Relaxed structures: YbRuO3

In YbRuO3, every O atom was replaced by S or Se. Each began in the structure of YbRuO3, and the atoms and the lattice relaxed within its symmetry.

YbRuO3 (Pnma), spin-polarized, relaxed in r2SCAN:
{"group": "Pnma", "cell": {"a": 5.715, "b": 7.583, "c": 5.193}, "sites": [["O", "4c", 0.0496, 0.75, 0.128], ["O", "8d", 0.193, 0.5602, 0.6831], ["Ru", "4a", 0, 0, 0], ["Yb", "4c", 0.078, 0.25, 0.4692]]}

YbRuS3 (Pnma), relaxed in PBEsol:
{"group": "Pnma", "cell": {"a": 6.567, "b": 8.821, "c": 5.94}, "sites": [["Ru", "4a", 0, 0, 0], ["S", "4c", 0.0233, 0.75, 0.1499], ["S", "8d", 0.1782, 0.5569, 0.6575], ["Yb", "4c", 0.1219, 0.25, 0.4342]]}

YbRuSe3 (Pnma), unstable to distortion according to a learned potential, relaxed in PBEsol:
{"group": "Pnma", "cell": {"a": 6.874, "b": 9.226, "c": 6.228}, "sites": [["Ru", "4a", 0, 0, 0], ["Se", "4c", 0.0196, 0.75, 0.1583], ["Se", "8d", 0.1735, 0.5567, 0.651], ["Yb", "4c", 0.1324, 0.25, 0.4289]]}
